Ti3NbRu4 (Im-3m)

This crystal was modelled from TiRu (Pm-3m) by replacing 25% of the Ti by Nb in an ordered pattern.

How was it computed?
We optimised the atoms and lattice with plane-wave r2SCAN, keeping the symmetry. For comparison we relaxed it with the hybrid HSE06, PBEsol and the machine-learned potential PET-OMat-S.

Computing times, on virtual CPUs of a shared AMD EPYC server
Method | k-points | One run
r2SCAN | 8×8×8 | 32 s on 1 CPU
PBEsol | 8×8×8 | 19 s on 1 CPU
HSE06 | 7×7×7 | 42 s on 6 CPUs
PET-OMat-S | n/a | under 1 s on 1 CPU
One run is the wall time to compute the 8-atom cell from scratch, at fixed geometry with those k-points, plus any analysis of its bands, orbitals and charges, which differs between methods.

HSE06 tends to make a metal's bands too wide and its moments too large, so a GGA is often nearer to measurement. The density of states is a broadened average over interpolated bands, and can be 20% or more from the value at the Fermi level itself.

Where are the atoms?
Cubic, Im-3m (No. 229), with a = 6.181 Å
Nb 2a (0, 0, 0)
Ti 6b (0, 0, 1/2)
Ru 8c (1/4, 1/4, 1/4)

What is known of its stability?
At 0 K, r2SCAN finds no imaginary vibration at the zone centre.

What does the calculation predict?
Property | r2SCAN | HSE06 | PBEsol | PET-OMat-S
Formation energy (eV/atom) | −0.702 | −0.850 | −0.616 | −0.597
Volume per atom (Å³) | 14.76 | 14.57 | 14.48 | 15.03
Bulk modulus (GPa) | n/a | 251 | 241 | 210
Density of states within 0.4 eV of E_F (states/eV per atom) | 0.59 | 0.32 | 0.67 | n/a
Shear modulus (GPa) | n/a | 130 | 109 | 97
Debye temperature from elasticity (K) | n/a | 512 | 470 | 446

It has no band gap in r2SCAN, and the states at the Fermi level are mainly Ti d and Ru d. It has none in HSE06 either.